Relaxed structures: SrLaAu3

Films of SrLaAu3 were cut with (001), (010) or (110) faces. Each has the bulk's composition, and bare surfaces. Indices refer to the conventional cell of the ordered crystal (Cmcm). The in-plane lattice was held at the bulk's, and all atoms relaxed.

The (010) surface of SrLaAu3 (Cmcm), 14.3 Å film, relaxed in r2SCAN:
10
Lattice="4.6039 0 0 0 4.0382 0 0 0 24.5102" pbc="T T F"
La 1.151 2.019 6.484
Au 3.453 0 6.914
Au 1.151 0 8.772
Sr 3.453 2.019 10.218
Au 1.151 0 11.506
Au 3.453 0 13.004
Sr 1.151 2.019 14.292
Au 3.453 0 15.738
Au 1.151 0 17.596
La 3.453 2.019 18.026

The (010) surface of SrLaAu3 (Cmcm), 14.3 Å film, relaxed in PBEsol:
10
Lattice="4.5705 0 0 0 3.9653 0 0 0 24.5102" pbc="T T F"
La 1.143 1.983 6.544
Au 3.428 0 6.99
Au 1.143 0 8.809
Sr 3.428 1.983 10.228
Au 1.143 0 11.519
Au 3.428 0 12.991
Sr 1.143 1.983 14.282
Au 3.428 0 15.701
Au 1.143 0 17.52
La 3.428 1.983 17.966

The (110) surface of SrLaAu3 (Cmcm), 7.9 Å film, relaxed in r2SCAN:
20
Lattice="4.6039 0 0 0 14.5836 0 0 0 20.2949" pbc="T T F"
Sr 1.151 1.996 6.809
La 3.453 5.978 7.018
Au 3.453 9.042 7.561
Au 1.151 10.847 7.714
Au 1.151 13.605 8.172
Au 3.453 0.552 8.442
Au 3.453 3.307 8.508
Au 1.151 5.132 8.666
La 1.151 8.293 9.369
Sr 3.453 11.97 9.689
Sr 1.151 1.506 10.605
La 3.453 5.183 10.926
Au 3.453 8.343 11.629
Au 1.151 10.169 11.787
Au 1.151 12.924 11.853
Au 3.453 14.454 12.123
Au 3.453 2.628 12.581
Au 1.151 4.434 12.734
La 1.151 7.498 13.276
Sr 3.453 11.48 13.486

The (110) surface of SrLaAu3 (Cmcm), 7.9 Å film, relaxed in PBEsol:
20
Lattice="4.5705 0 0 0 14.3873 0 0 0 20.2949" pbc="T T F"
Sr 1.143 1.801 6.957
La 3.428 5.848 7.081
Au 3.428 8.872 7.579
Au 1.143 10.639 7.682
Au 1.143 13.344 8.398
Au 3.428 3.22 8.568
Au 3.428 0.48 8.693
Au 1.143 4.996 8.713
La 1.143 8.132 9.363
Sr 3.428 11.621 9.64
Sr 1.143 1.673 10.654
La 3.428 5.163 10.932
Au 3.428 8.298 11.582
Au 1.143 12.815 11.602
Au 1.143 10.074 11.727
Au 3.428 14.337 11.897
Au 3.428 2.656 12.613
Au 1.143 4.422 12.716
La 1.143 7.447 13.214
Sr 3.428 11.493 13.338
